Relaxed structures: Bi2O2Se

In Bi2O2Se, every Se atom was replaced by S or Te. Each began in the structure of Bi2O2Se, and the atoms and the lattice relaxed within its symmetry.

Bi2O2S (R-3m), held on the lattice of Bi2O2Se, relaxed in PBE+D3(BJ) (VASP):
{"group": "R-3m", "cell": {"a": 3.789, "c": 24.36}, "sites": [["Bi", "6c", 0, 0, 0.0859], ["O", "6c", 0, 0, 0.2791], ["S", "3b", 0, 0, 0.5]]}
